Relaxed structures from a DFT study of Hf on Pb's site in Pb2ZrTiO6 (R3m)

They can include metastable forms and reference structures, such as a clean host or a free molecule. Learned potentials proposed many of the starting structures, and made any amorphous part.

A periodic cell (1 Hf, 36 O, 11 Pb, 6 Ti and 6 Zr atoms, charge +2), relaxed in r2SCAN:
60
Lattice="5.7339 -6.621 -4.7477 -2.867 8.2762 -4.7477 5.7339 6.621 4.7477" pbc="T T T"
O 1.896 2.497 -8.052
O 4.48 2.222 -7.594
Ti 2.893 1.602 -6.203
O 2.933 3.318 -5.404
O 4.164 5.919 -5.332
O 5.886 -1.743 -5.239
O 4.183 0.711 -5.22
O 6.981 5.627 -5.243
O 1.151 5.738 -5.074
Pb 5.746 3.35 -4.82
Hf -2.235 8.222 -4.428
Zr 5.682 -0.004 -3.866
Zr 2.864 4.921 -3.907
Zr 8.6 4.973 -3.894
O 8.617 6.813 -2.959
O 7.287 -0.792 -2.896
O 4.491 4.171 -2.932
O -1.205 4.277 -2.926
O 5.754 1.747 -2.849
O 7.22 4.008 -2.788
O 2.813 6.667 -2.832
O 4.447 8.855 -2.842
O 1.723 9.203 -2.826
O 4.284 -0.923 -2.659
O 1.515 3.924 -2.722
Pb 5.932 -3.298 -2.577
Pb 8.437 1.643 -2.505
Pb 2.731 1.659 -2.466
Pb 0.162 6.435 -2.472
Pb 5.627 6.598 -2.508
Ti 2.933 -1.655 -1.538
Ti 8.638 -1.651 -1.504
Ti -0.076 3.224 -1.475
Ti 5.722 3.294 -1.504
Ti 2.894 8.303 -1.498
O 8.549 0.006 -0.587
O 4.159 2.58 -0.632
O 9.814 2.705 -0.646
O 7.111 7.541 -0.638
O 3.117 9.979 -0.555
O 2.656 0.039 -0.477
O 7.061 2.414 -0.47
O 5.841 4.937 -0.545
O 4.25 7.317 -0.548
O 1.456 7.529 -0.521
O 3.959 12.924 -0.544
O 1.034 2.016 -0.412
Pb 8.443 4.94 -0.173
Pb 5.984 -0.069 -0.103
Pb 2.799 5.082 -0.119
Pb 5.708 9.903 -0.073
Zr 8.718 1.636 0.851
Zr 3.103 1.689 0.901
Zr 5.682 6.615 0.866
O 7.297 5.822 1.808
O 2.635 3.376 1.88
O 5.646 8.384 1.855
O 8.45 3.358 2.026
O 4.293 5.606 1.955
Pb 5.859 3.449 2.263

A periodic cell (1 Hf, 36 O, 11 Pb, 6 Ti and 6 Zr atoms, charge +2), relaxed in r2SCAN:
60
Lattice="5.7339 -6.621 -4.7477 -2.867 8.2762 -4.7477 5.7339 6.621 4.7477" pbc="T T T"
O 4.118 2.547 -7.654
Ti 2.851 1.648 -6.252
O 2.712 3.335 -5.369
O 7.243 5.883 -5.351
O 1.518 5.98 -5.35
O 4.345 0.946 -5.341
O 5.652 -1.711 -5.222
O 4.429 5.629 -5.182
Pb 5.64 3.291 -4.879
Pb 2.946 -1.525 -4.845
Pb 2.954 8.175 -4.75
Zr 5.82 -0.027 -3.907
Zr 2.793 4.912 -3.876
Zr 8.547 4.962 -3.866
O 3.138 -3.114 -2.881
O 3.97 -0.338 -2.908
O 6.853 4.175 -2.921
O 1.084 4.315 -2.943
O 7.15 8.93 -2.853
O 4.216 9.136 -2.853
O 5.57 1.723 -2.777
O 3.873 3.57 -2.78
O 2.986 6.646 -2.813
O 8.674 6.7 -2.848
O 1.43 8.916 -2.825
O 7.095 -0.976 -2.706
Pb 5.71 -3.341 -2.453
Pb 8.883 1.65 -2.504
Pb -0.057 6.588 -2.507
Pb 5.685 6.827 -2.521
Hf 3.524 1.594 -2.124
Ti 2.829 -1.642 -1.509
Ti 8.564 -1.637 -1.481
Ti 0.135 3.271 -1.549
Ti 5.9 3.35 -1.487
Ti 2.849 8.298 -1.483
O 1.783 2.531 -0.912
O 2.84 0.131 -0.675
O 7.3 2.672 -0.55
O 5.493 4.91 -0.552
O 4.332 7.546 -0.554
O 2.786 9.947 -0.561
O 8.539 -0.027 -0.489
O 4.469 2.24 -0.51
O 10.239 2.313 -0.529
O 7.234 7.33 -0.528
O 1.489 7.423 -0.453
O 4.417 12.376 -0.477
Pb 2.97 4.987 -0.109
Pb 5.63 9.94 -0.1
Zr 2.855 1.628 0.925
Zr 8.631 1.722 0.871
Zr 5.774 6.615 0.857
O 2.987 3.416 1.844
O 5.727 8.393 1.835
O 7.114 5.555 1.909
O 4.128 5.88 1.878
O 4.197 10.594 1.956
Pb 5.649 3.381 2.274
Pb 5.659 6.604 4.658

A periodic cell (1 Hf, 78 O, 25 Pb, 13 Ti and 13 Zr atoms, charge +2), relaxed in r2SCAN:
130
Lattice="11.4679 -3.3105 4.7477 8.6009 1.6552 -9.4954 2.867 8.2762 9.4954" pbc="T T T"
O 10.192 2.241 -7.591
Ti 8.622 1.609 -6.195
O 7.081 0.942 -5.395
O 8.643 3.331 -5.421
O 12.843 0.937 -5.303
O 15.691 0.741 -5.243
O 9.919 0.751 -5.219
Pb 11.542 3.311 -4.781
Zr 11.494 -0.001 -3.851
Zr 17.298 -0.037 -3.916
Zr 8.617 4.943 -3.891
O 19.092 -0.801 -3.304
O 13.098 -0.771 -2.871
O 5.6 1.768 -2.907
O 12.895 3.945 -2.873
O 7.164 3.962 -2.858
O 10.188 4.16 -2.889
O 15.862 -1.008 -2.832
O 11.372 1.73 -2.824
O 17.207 1.708 -2.848
Pb 8.628 1.687 -2.454
Pb 11.377 6.711 -2.467
Pb 14.364 1.702 -2.447
Ti 14.323 -1.64 -1.498
Ti 5.757 3.317 -1.526
Ti 11.481 3.331 -1.497
Ti 17.205 3.276 -1.501
O 7.085 2.356 -0.561
O 15.722 2.548 -0.556
O 4.185 2.572 -0.624
O 9.983 2.615 -0.565
O 11.624 5.029 -0.591
O 12.56 7.965 -0.561
O 2.673 0.026 -0.454
O 8.72 -0.013 -0.545
O 14.455 -0.022 -0.529
O 12.841 2.407 -0.519
O 18.591 2.464 -0.528
O 9.877 7.303 -0.529
Pb 17.171 0.009 -0.051
Pb 8.583 5.033 -0.058
Pb 5.873 -0.037 -0.038
Pb 11.459 0.041 -0.037
Pb 14.35 4.884 -0.034
Hf 0.616 -0.05 0.305
Zr 14.325 1.626 0.915
Zr 3.05 1.738 0.885
Zr 8.623 1.693 0.884
Zr 11.458 6.623 0.862
Zr 17.196 6.601 0.856
O 11.262 -1.528 1.838
O 18.749 5.781 1.831
O 13.05 5.866 1.84
O 11.484 8.48 1.777
O 7.208 0.639 1.902
O 4.522 0.908 1.883
O 15.947 0.902 1.867
O 10.248 0.969 1.852
O 2.688 3.424 1.878
O 8.482 3.427 1.897
O 14.22 3.398 1.892
O 19.966 3.372 1.873
O 10.013 5.701 1.908
O 15.742 5.655 1.909
O 7.302 5.849 1.899
O 12.951 0.575 1.988
Pb 14.306 -1.679 2.244
Pb 8.535 -1.645 2.261
Pb 11.434 3.292 2.297
Pb 17.23 3.317 2.284
Pb 5.82 3.388 2.348
Pb 14.523 8.169 2.298
Pb 8.49 8.251 2.299
Ti 14.333 4.965 3.25
Ti 11.421 -0.069 3.273
Ti 5.762 0.024 3.291
Ti 8.609 4.984 3.276
Ti 20.061 4.97 3.251
O 9.816 -0.63 4.057
O 20.065 6.623 4.135
O 11.596 1.577 4.235
O 17.302 1.628 4.187
O 5.842 1.669 4.203
O 4.244 4.046 4.205
O 9.989 4.037 4.166
O 15.67 4.014 4.21
O 7.121 4.233 4.221
O 12.845 4.221 4.182
O 18.544 4.207 4.166
O 8.7 6.609 4.238
O 14.425 6.618 4.191
O 12.504 -1.297 4.324
Pb 8.573 1.637 4.697
Pb 14.364 1.769 4.685
Pb 11.476 6.612 4.704
Pb 5.622 6.737 4.665
Pb 17.302 6.653 4.706
Zr 11.476 3.284 5.611
Zr 17.195 3.321 5.619
Zr 8.58 8.268 5.647
Zr 5.734 3.364 5.671
O 15.751 2.314 6.637
O 9.964 2.425 6.644
O 7.264 2.471 6.63
O 13.059 2.589 6.643
O 11.265 5.069 6.599
O 17.138 5.056 6.64
O 12.909 7.251 6.643
O 4.436 7.593 6.561
O 10.207 7.563 6.612
O 5.508 5.082 6.765
O 7.105 7.396 6.771
Pb 11.512 0.006 6.997
Pb 8.756 4.861 7.001
Pb 14.324 4.981 7.032
Ti 14.341 1.663 8.013
Ti 5.75 6.628 7.969
Ti 11.478 6.638 7.979
O 12.855 0.933 8.936
O 8.652 3.335 8.9
O 14.476 3.308 8.947
O 12.813 5.663 8.898
O 9.93 5.926 8.901
O 15.712 5.881 8.912
O 18.546 5.65 8.956
O 6.946 5.77 9.067
Pb 11.424 3.238 9.439
Zr 14.267 4.987 10.362
O 12.88 3.962 11.411
O 8.506 6.696 11.403

A periodic cell (1 Hf, 36 O, 11 Pb, 6 Ti and 6 Zr atoms, charge +2), relaxed in r2SCAN:
60
Lattice="5.7339 -6.621 -4.7477 -2.867 8.2762 -4.7477 5.7339 6.621 4.7477" pbc="T T T"
O 4.02 2.083 -7.996
Ti 2.798 1.656 -6.205
O 4.223 0.802 -5.354
O 2.893 3.335 -5.391
O 5.831 -1.601 -5.329
O 1.313 5.813 -5.27
O 7.249 5.97 -5.211
O 4.342 5.977 -5.149
Pb 2.93 -1.656 -4.827
Pb 5.674 3.199 -4.792
Hf 8.172 7.782 -4.435
Zr 5.777 -0.016 -3.866
Zr 8.56 4.784 -3.888
Zr 2.808 4.977 -3.925
O 7.265 8.998 -2.98
O 4.274 -1.021 -2.933
O 7.048 3.944 -2.893
O 1.353 3.965 -2.921
O 4.196 8.924 -2.882
O 1.425 9.088 -2.89
O 5.489 1.731 -2.841
O 4.316 4.15 -2.826
O 8.222 6.618 -2.835
O 2.675 6.663 -2.777
O 7.308 -0.755 -2.734
Pb 5.345 -3.241 -2.565
Pb 8.784 1.555 -2.45
Pb 2.908 1.756 -2.5
Pb 5.553 6.476 -2.482
Pb 0.011 6.601 -2.5
Ti 8.525 -1.713 -1.544
Ti 2.7 -1.563 -1.454
Ti -0.016 3.326 -1.465
Ti 5.726 3.262 -1.49
Ti 2.835 8.238 -1.52
O 3.052 0.106 -0.667
O 9.14 0.041 -0.56
O 5.78 4.961 -0.593
O 2.886 9.986 -0.629
O 7.089 2.35 -0.547
O 1.405 2.525 -0.542
O 4.242 2.61 -0.463
O 9.981 2.704 -0.457
O 4.185 7.386 -0.515
O 1.35 7.607 -0.496
O 7.087 7.6 -0.495
O 4.078 12.991 -0.321
Pb 2.95 4.923 -0.163
Pb 5.535 -0.002 -0.09
Pb 5.758 9.828 -0.033
Zr 2.68 1.6 0.841
Zr 8.491 1.643 0.877
Zr 5.744 6.58 0.882
O 4.264 5.585 1.807
O 7.297 5.759 1.876
O 4.401 10.795 1.896
O 8.562 3.312 2.023
O 5.545 8.315 1.961
O 2.856 3.309 2.065
Pb 5.435 3.226 2.153

A periodic cell (1 Hf, 78 O, 25 Pb, 13 Ti and 13 Zr atoms, charge +2), relaxed in r2SCAN:
130
Lattice="11.4679 -3.3105 4.7477 8.6009 1.6552 -9.4954 2.867 8.2762 9.4954" pbc="T T T"
O 9.834 2.074 -8.014
Ti 8.559 1.671 -6.177
O 10.005 0.767 -5.379
O 8.747 3.341 -5.375
O 15.746 0.665 -5.3
O 12.884 0.898 -5.258
O 7.152 0.985 -5.208
Pb 11.523 3.322 -4.797
Zr 11.455 0.011 -3.873
Zr 17.203 0.003 -3.856
Zr 8.606 4.992 -3.845
O 18.817 -0.925 -2.956
O 15.757 -1.018 -2.879
O 13.03 -0.77 -2.855
O 12.893 3.934 -2.874
O 7.166 3.967 -2.884
O 10.213 4.219 -2.885
O 17.136 1.704 -2.805
O 5.545 1.764 -2.82
O 11.316 1.755 -2.841
Pb 14.354 1.721 -2.457
Pb 11.422 6.617 -2.504
Pb 8.596 1.655 -2.436
Ti 14.329 -1.622 -1.498
Ti 5.702 3.297 -1.478
Ti 11.46 3.293 -1.515
Ti 17.224 3.347 -1.466
O 3.162 0.108 -0.661
O 7.13 2.443 -0.558
O 12.847 2.402 -0.563
O 11.616 5.025 -0.617
O 8.703 0.008 -0.538
O 14.464 -0.004 -0.536
O 18.582 2.429 -0.494
O 9.992 2.609 -0.536
O 15.726 2.586 -0.543
O 4.258 2.653 -0.485
O 17.244 4.975 -0.505
O 10.168 7.593 -0.454
O 12.709 8.047 -0.383
Pb 5.673 -0.018 -0.028
Pb 11.452 0.059 -0.049
Pb 17.192 0.063 -0.027
Pb 8.456 4.871 -0.041
Pb 14.501 4.954 -0.047
Hf 11.126 9.421 0.335
Zr 2.776 1.597 0.85
Zr 8.554 1.64 0.899
Zr 14.312 1.668 0.872
Zr 11.451 6.414 0.902
Zr 17.271 6.628 0.933
O 11.312 -1.528 1.905
O 7.096 0.715 1.922
O 12.836 0.749 1.877
O 4.348 0.856 1.922
O 10.157 0.931 1.907
O 15.933 0.952 1.908
O 2.646 3.344 1.916
O 8.404 3.414 1.893
O 14.304 3.426 1.888
O 10.002 5.571 1.911
O 15.788 5.669 1.91
O 7.295 5.883 1.922
O 13.103 5.889 1.892
O 11.163 8.26 1.922
O 20.077 3.402 2.03
O 18.855 5.934 2.028
Pb 8.718 -1.646 2.312
Pb 14.339 -1.646 2.265
Pb 5.662 3.188 2.328
Pb 11.426 3.174 2.323
Pb 17.056 3.251 2.284
Pb 8.401 8.142 2.277
Pb 14.379 8.229 2.256
Ti 20.071 4.948 3.247
Ti 5.745 -0.035 3.283
Ti 11.461 -0.017 3.277
Ti 8.57 4.931 3.283
Ti 14.313 4.967 3.27
O 12.883 -0.863 4.146
O 9.973 -0.632 4.229
O 5.822 1.634 4.217
O 11.587 1.671 4.208
O 17.381 1.691 4.184
O 4.2 4.021 4.231
O 9.947 3.999 4.195
O 15.756 4.059 4.183
O 12.86 4.237 4.201
O 8.722 6.606 4.208
O 14.46 6.607 4.223
O 20.685 6.647 4.213
O 7.091 4.252 4.252
O 18.724 4.333 4.332
Pb 14.26 1.573 4.717
Pb 8.608 1.656 4.73
Pb 5.766 6.638 4.731
Pb 11.42 6.627 4.713
Pb 17.12 6.609 4.71
Zr 11.46 3.335 5.638
Zr 17.147 3.281 5.64
Zr 8.589 8.299 5.637
Zr 5.735 3.342 5.679
O 15.71 2.292 6.641
O 11.314 5.087 6.628
O 7.171 7.228 6.622
O 12.845 7.326 6.637
O 4.508 7.6 6.628
O 10.01 2.333 6.664
O 7.287 2.493 6.665
O 13.003 2.521 6.66
O 17.054 5.042 6.652
O 10.148 7.51 6.657
O 5.494 5.057 6.767
Pb 14.355 4.987 7.047
Pb 11.47 0.122 7.052
Pb 8.603 5.074 7.083
Ti 14.337 1.663 8.011
Ti 11.474 6.639 8.004
Ti 5.692 6.689 8.052
O 14.43 3.32 8.935
O 12.826 5.692 8.937
O 9.969 5.882 8.944
O 15.696 5.923 8.917
O 12.811 0.998 8.964
O 18.54 5.663 8.955
O 7.043 5.754 9.019
Pb 11.612 3.359 9.427
Zr 14.382 5.007 10.371
O 12.941 3.971 11.319
O 8.475 6.733 11.396

A periodic cell (1 Hf, 36 O, 11 Pb, 6 Ti and 6 Zr atoms, charge +2), relaxed in r2SCAN:
60
Lattice="5.7339 -6.621 -4.7477 -2.867 8.2762 -4.7477 5.7339 6.621 4.7477" pbc="T T T"
O 4.247 2.697 -7.381
Ti 2.92 1.63 -6.297
O 4.222 0.811 -5.253
O 2.641 3.319 -5.267
O 4.317 5.793 -5.319
O 5.767 -1.72 -5.164
O 1.452 5.936 -5.186
O 7.214 6.085 -5.184
Pb 5.912 3.136 -4.969
Hf 7.723 8.105 -4.809
Zr 5.778 -0.064 -3.901
Zr 2.915 4.938 -3.938
Zr 8.665 5 -3.865
O 8.606 7.016 -3.172
O 0.323 1.912 -2.971
O 7.278 9.175 -3.004
O 3.073 -3.104 -2.879
O 1.691 -0.72 -2.875
O 5.887 1.874 -2.896
O 7.445 -0.626 -2.761
O 2.891 6.788 -2.798
O 1.538 9.206 -2.794
O 4.355 4.224 -2.681
O 1.394 4.349 -2.72
O 7.104 4.426 -2.692
Pb 5.596 -3.513 -2.597
O 4.399 -0.659 -2.608
Pb 8.59 1.614 -2.592
Pb 2.88 1.476 -2.542
Pb 0.125 6.418 -2.525
O 4.22 9.295 -2.543
Pb 2.714 11.426 -2.484
Pb 5.719 6.408 -2.449
Ti 8.484 -1.717 -1.579
Ti 2.828 -1.665 -1.496
Ti 0.032 3.215 -1.524
Ti 5.74 3.277 -1.537
Ti 2.884 8.223 -1.518
O 10.365 2.007 -0.611
O 7.3 2.615 -0.554
O 7.17 7.423 -0.65
O 1.348 7.551 -0.576
O 4.371 12.387 -0.561
O 2.904 0.037 -0.467
O 4.422 2.504 -0.496
O 1.605 2.645 -0.543
Pb 2.84 4.711 -0.448
O 5.727 5.003 -0.379
O 2.611 10.034 -0.435
Pb 5.471 -0.146 -0.292
O 4.198 7.556 -0.301
O 8.614 -0.049 -0.231
Pb 8.422 5 -0.191
Pb 5.847 9.842 -0.171
Zr 2.816 1.612 0.878
Zr 8.407 1.73 0.946
Zr 5.726 6.643 0.924
O 3.075 3.552 1.893
O 4.372 10.763 2.054
O 4.557 6.239 2.543

A periodic cell (1 Hf, 36 O, 11 Pb, 6 Ti and 6 Zr atoms, charge +2), relaxed in HSE06:
60
Lattice="5.7339 -6.621 -4.7477 -2.867 8.2762 -4.7477 5.7339 6.621 4.7477" pbc="T T T"
O 1.873 2.48 -8.061
O 4.465 2.25 -7.609
Ti 2.898 1.601 -6.185
O 2.932 3.307 -5.403
O 5.854 -1.743 -5.262
O 6.997 5.682 -5.251
O 4.186 5.897 -5.336
O 4.202 0.733 -5.237
O 1.181 5.764 -5.125
Pb 5.751 3.341 -4.768
Pb 3.123 8.197 -4.8
Hf -2.246 8.219 -4.446
Zr 2.866 4.918 -3.888
Zr 8.6 4.971 -3.888
Zr 5.681 -0.003 -3.848
O 8.652 6.811 -2.963
O 7.266 -0.816 -2.909
O 5.745 1.742 -2.861
O 4.469 4.148 -2.932
O -1.229 4.256 -2.937
O 4.439 8.88 -2.866
O 1.492 3.94 -2.751
O 7.198 4.031 -2.812
O 2.829 6.663 -2.847
O 1.708 9.169 -2.835
O 4.253 -0.902 -2.689
Pb 5.964 -3.299 -2.547
Pb 8.435 1.655 -2.485
Pb 0.173 6.411 -2.45
Pb 5.62 6.614 -2.482
Pb 2.729 1.66 -2.438
Ti 2.948 -1.655 -1.53
Ti 8.644 -1.642 -1.484
Ti -0.087 3.22 -1.459
Ti 5.731 3.301 -1.49
Ti 2.884 8.3 -1.481
O 9.824 2.678 -0.663
O 7.135 7.524 -0.651
O 8.547 0.006 -0.605
O 4.188 2.557 -0.628
O 5.813 4.931 -0.559
O 4.26 7.351 -0.564
O 3.079 9.971 -0.565
O 3.986 12.892 -0.551
O 2.661 0.031 -0.483
O 7.072 2.432 -0.501
O 1.468 7.507 -0.545
O 1.041 2.046 -0.435
Pb 8.448 4.948 -0.103
Pb 2.797 5.074 -0.063
Pb 5.709 9.895 -0.021
Zr 8.714 1.64 0.854
Zr 3.111 1.681 0.899
Zr 5.673 6.619 0.868
O 7.271 5.819 1.794
O 5.636 8.381 1.847
O 2.669 3.369 1.874
O 4.272 5.628 1.933
O 8.459 3.371 1.997
Pb 5.869 3.462 2.287

A periodic cell (1 Hf, 36 O, 11 Pb, 6 Ti and 6 Zr atoms, charge +1, net moment 1 μB), relaxed in HSE06:
60
Lattice="5.7339 -6.621 -4.7477 -2.867 8.2762 -4.7477 5.7339 6.621 4.7477" pbc="T T T"
O 1.868 2.493 -8.048
O 4.455 2.269 -7.566
Ti 2.9 1.601 -6.171
O 2.935 3.301 -5.381
O 5.864 -1.733 -5.294
O 4.174 5.914 -5.337
O 4.208 0.745 -5.236
O 6.966 5.655 -5.238
O 1.216 5.694 -5.083
Pb 5.74 3.346 -4.76
Pb 3.106 8.182 -4.805
Hf -2.254 8.241 -4.406
Zr 5.699 0 -3.858
Zr 2.848 4.919 -3.89
Zr 8.597 4.992 -3.878
O -1.217 4.274 -2.959
O 7.294 -0.795 -2.92
O 5.713 1.753 -2.867
O 4.48 4.164 -2.927
O 8.629 6.817 -2.931
O 4.431 8.841 -2.886
O 4.308 -0.946 -2.811
O 7.197 4.015 -2.819
O 2.81 6.66 -2.833
O 1.719 9.187 -2.835
O 1.506 3.908 -2.738
Pb 5.889 -3.263 -2.518
Pb 8.445 1.654 -2.488
Pb 0.191 6.425 -2.456
Pb 5.636 6.589 -2.475
Pb 2.77 1.63 -2.407
Ti 2.901 -1.662 -1.49
Ti 8.646 -1.662 -1.495
Ti -0.065 3.217 -1.474
Ti 5.739 3.308 -1.488
Ti 2.9 8.311 -1.481
O 9.823 2.669 -0.696
O 8.565 -0.009 -0.63
O 4.179 2.576 -0.613
O 5.795 4.927 -0.552
O 4.265 7.348 -0.563
O 1.478 7.54 -0.556
O 7.124 7.537 -0.635
O 3.108 9.989 -0.573
O 7.051 2.383 -0.531
O 3.902 12.939 -0.515
O 2.63 0.098 -0.424
O 1.013 2.069 -0.411
Pb 2.824 5.061 -0.053
Pb 8.589 4.938 -0.001
Pb 5.732 9.915 -0.025
Zr 8.707 1.618 0.821
Zr 3.105 1.692 0.925
Zr 5.698 6.615 0.868
O 7.286 5.828 1.82
O 5.631 8.375 1.848
O 8.462 3.319 1.895
O 2.646 3.396 1.873
O 4.298 5.61 1.924
Pb 5.897 3.47 2.288

A periodic cell (1 Hf, 36 O, 11 Pb, 6 Ti and 6 Zr atoms, charge +2), relaxed in DD-RSH-CAM:
60
Lattice="5.7339 -6.621 -4.7477 -2.867 8.2762 -4.7477 5.7339 6.621 4.7477" pbc="T T T"
O 1.848 2.459 -8.066
O 4.446 2.297 -7.622
Ti 2.913 1.594 -6.192
O 2.929 3.294 -5.41
O 5.837 -1.746 -5.283
O 4.235 0.753 -5.258
O 7.033 5.731 -5.273
O 4.213 5.872 -5.343
O 1.22 5.783 -5.161
Pb 3.138 8.186 -4.77
Pb 5.745 3.336 -4.74
Hf -2.24 8.215 -4.439
Zr 2.875 4.913 -3.89
Zr 8.592 4.974 -3.881
Zr 5.664 -0.002 -3.84
O 8.695 6.812 -2.966
O 7.237 -0.846 -2.912
O 5.76 1.745 -2.871
O 4.451 4.118 -2.926
O -1.256 4.225 -2.937
O 2.866 6.66 -2.857
O 4.427 8.899 -2.881
O 1.461 3.97 -2.783
O 7.162 4.05 -2.834
O 1.702 9.137 -2.827
O 4.209 -0.868 -2.713
Pb 5.997 -3.325 -2.515
Pb 8.419 1.667 -2.452
Pb 5.619 6.62 -2.455
Pb 2.718 1.664 -2.406
Pb 0.166 6.402 -2.406
Ti 2.956 -1.659 -1.523
Ti 8.644 -1.64 -1.483
Ti -0.097 3.218 -1.466
Ti 5.72 3.307 -1.486
Ti 2.88 8.306 -1.479
O 9.832 2.648 -0.674
O 7.161 7.504 -0.657
O 8.518 0.01 -0.617
O 4.207 2.527 -0.617
O 5.789 4.932 -0.564
O 4.284 7.381 -0.584
O 3.055 9.97 -0.564
O 4.018 12.867 -0.554
O 2.653 0.03 -0.48
O 1.052 2.056 -0.48
O 7.085 2.455 -0.532
O 1.494 7.474 -0.55
Pb 8.438 4.941 -0.057
Pb 2.783 5.077 -0.026
Pb 5.713 9.894 0.011
Zr 8.721 1.642 0.854
Zr 3.128 1.673 0.917
Zr 5.662 6.619 0.861
O 7.235 5.809 1.806
O 5.648 8.384 1.831
O 2.698 3.372 1.868
O 4.239 5.661 1.917
O 8.464 3.393 1.976
Pb 5.87 3.47 2.32

A periodic cell (1 Hf, 36 O, 11 Pb, 6 Ti and 6 Zr atoms, charge +1, net moment 1 μB), relaxed in DD-RSH-CAM:
60
Lattice="5.7339 -6.621 -4.7477 -2.867 8.2762 -4.7477 5.7339 6.621 4.7477" pbc="T T T"
O 1.842 2.47 -8.06
O 4.427 2.316 -7.58
Ti 2.916 1.592 -6.171
O 2.931 3.287 -5.384
O 5.836 -1.734 -5.319
O 4.243 0.764 -5.259
O 6.998 5.705 -5.26
O 4.205 5.881 -5.338
O 1.288 5.701 -5.126
Pb 3.122 8.167 -4.775
Pb 5.736 3.35 -4.729
Hf -2.255 8.239 -4.42
Zr 5.697 0.007 -3.859
Zr 2.846 4.915 -3.892
Zr 8.585 4.993 -3.87
O -1.25 4.243 -2.962
O 7.268 -0.831 -2.924
O 5.736 1.755 -2.875
O 4.46 4.127 -2.922
O 8.669 6.825 -2.931
O 4.415 8.865 -2.901
O 4.277 -0.911 -2.844
O 1.464 3.939 -2.767
O 7.154 4.044 -2.832
O 2.854 6.656 -2.842
O 1.713 9.152 -2.824
Pb 5.912 -3.283 -2.479
Pb 8.427 1.668 -2.461
Pb 2.768 1.649 -2.371
Pb 0.189 6.408 -2.42
Pb 5.623 6.595 -2.442
Ti 2.909 -1.659 -1.486
Ti 8.641 -1.66 -1.496
Ti -0.078 3.212 -1.479
Ti 5.725 3.312 -1.485
Ti 2.902 8.315 -1.48
O 9.825 2.643 -0.704
O 8.526 -0.002 -0.646
O 7.062 2.411 -0.559
O 4.195 2.543 -0.599
O 5.756 4.931 -0.56
O 4.29 7.378 -0.576
O 1.506 7.499 -0.57
O 7.15 7.515 -0.636
O 3.074 9.986 -0.573
O 1.025 2.091 -0.457
O 3.924 12.902 -0.502
O 2.622 0.114 -0.416
Pb 8.592 4.932 0.032
Pb 2.821 5.06 -0.013
Pb 5.732 9.912 0.002
Zr 8.709 1.617 0.819
Zr 3.121 1.681 0.944
Zr 5.696 6.618 0.86
O 7.253 5.81 1.83
O 5.646 8.376 1.837
O 8.473 3.324 1.875
O 2.692 3.399 1.871
O 4.269 5.646 1.915
Pb 5.901 3.481 2.323

A periodic cell (36 O, 12 Pb, 6 Ti and 6 Zr atoms), relaxed in DD-RSH-CAM:
60
Lattice="5.7339 -6.621 -4.7477 -2.867 8.2762 -4.7477 5.7339 6.621 4.7477" pbc="T T T"
O 4.226 2.481 -7.65
Pb 3.101 4.884 -7.179
Ti 2.875 1.634 -6.237
O 5.773 -1.658 -5.339
O 4.313 0.824 -5.34
O 2.914 3.297 -5.343
O 1.397 5.8 -5.285
O 4.307 5.804 -5.339
O 7.156 5.797 -5.311
Pb 0.009 3.34 -4.725
Pb 5.756 3.29 -4.721
Pb 2.999 8.242 -4.735
Pb -2.753 8.278 -4.74
Zr 5.698 -0.024 -3.856
Zr 2.896 4.952 -3.873
Zr 8.611 4.975 -3.864
O 4.176 -0.875 -2.862
O 7.238 -0.866 -2.898
O 5.773 1.736 -2.892
O 1.388 4.072 -2.888
O 4.416 4.075 -2.882
O 7.129 4.051 -2.883
O 2.921 6.701 -2.89
O 8.666 6.725 -2.883
O 1.556 9.038 -2.855
O 4.267 9.023 -2.9
O 7.255 9.024 -2.868
Pb 2.806 1.664 -2.392
Pb 8.463 1.685 -2.404
Pb 0.009 6.563 -2.388
Pb 5.694 6.708 -2.399
Ti 2.948 -1.664 -1.482
Ti 8.658 -1.646 -1.485
Ti -0.015 3.287 -1.49
Ti 5.71 3.334 -1.483
Ti 2.853 8.295 -1.486
O 2.826 -0.001 -0.58
O 8.562 -0.01 -0.584
O 1.421 2.481 -0.589
O 4.302 2.493 -0.577
O 7.156 2.481 -0.586
O 10.05 2.496 -0.569
O 5.759 4.947 -0.576
O 1.475 7.444 -0.57
O 4.32 7.437 -0.593
O 7.205 7.443 -0.574
O 2.913 9.915 -0.574
O 4.304 12.424 -0.589
Pb 2.805 4.967 0.015
Pb 8.509 4.983 0.018
Zr 2.954 1.629 0.885
Zr 8.661 1.662 0.884
Zr 5.69 6.636 0.885
O 7.204 5.736 1.846
O 2.776 3.392 1.864
O 8.523 3.407 1.877
O 4.207 5.705 1.875
O 5.754 8.381 1.871
O 4.422 10.736 1.859
Pb 5.897 3.382 2.341
